Computed properties of Cr2ZrTa2C5 (R-3m)

This crystal was derived from V2ZrTa2C5 (R-3m; itself made from TaC by substitution) by replacing V by Cr.

Structure relaxed by PBEsol in the program Quantum ESPRESSO. Also run on that structure: r2SCAN (VASP). Relaxed separately: the machine-learned potential SevenNet-l3i5.

Computing times, on virtual CPUs of a shared Intel Xeon server
Method | k-points | One run
PBEsol (Quantum ESPRESSO) | 11×11×11 | 4.6 min on 16 CPUs
r2SCAN (VASP) | 11×11×11 | not given
SevenNet-l3i5 | n/a | under 1 s on 1 CPU
One run is the wall time to compute the 10-atom cell from scratch, at fixed geometry with those k-points, plus any analysis of its bands, orbitals and charges, which differs between methods.

The formation energy's elemental references include diamond-cubic C. The density of states is a broadened average over interpolated bands, and can be 20% or more from the value at the Fermi level itself. The spins were started parallel, and another order may lie lower.

Property | Method and value
Formation energy (eV/atom) | PBEsol gives −0.361, SevenNet-l3i5 gives −0.325
Spin moment per atom (μB) | PBEsol gives 0.21, r2SCAN gives 0.42
Volume per atom (Å³) | PBEsol gives 10.21, SevenNet-l3i5 gives 10.62
Bulk modulus (GPa) | SevenNet-l3i5 gives 253
Density of states at E_F (states/eV per atom) | PBEsol gives 0.66, r2SCAN gives 0.38

It has no band gap in PBEsol, and the states at the Fermi level are mainly Cr d.

At 0 K, SevenNet-l3i5 finds no imaginary vibration in a supercell of 40 atoms.

data_Cr2ZrTa2C5
_symmetry_space_group_name_H-M 'R-3m'
_symmetry_Int_Tables_number 166
_cell_length_a 3.11
_cell_length_b 3.11
_cell_length_c 36.57
_cell_angle_alpha 90
_cell_angle_beta 90
_cell_angle_gamma 120
loop_
_atom_site_label
_atom_site_fract_x
_atom_site_fract_y
_atom_site_fract_z
C1 0 0 0.2954
C2 0 0 0.0967
C3 0 0 0.5
Cr1 0 0 0.4013
Zr1 0 0 0
Ta1 0 0 0.2031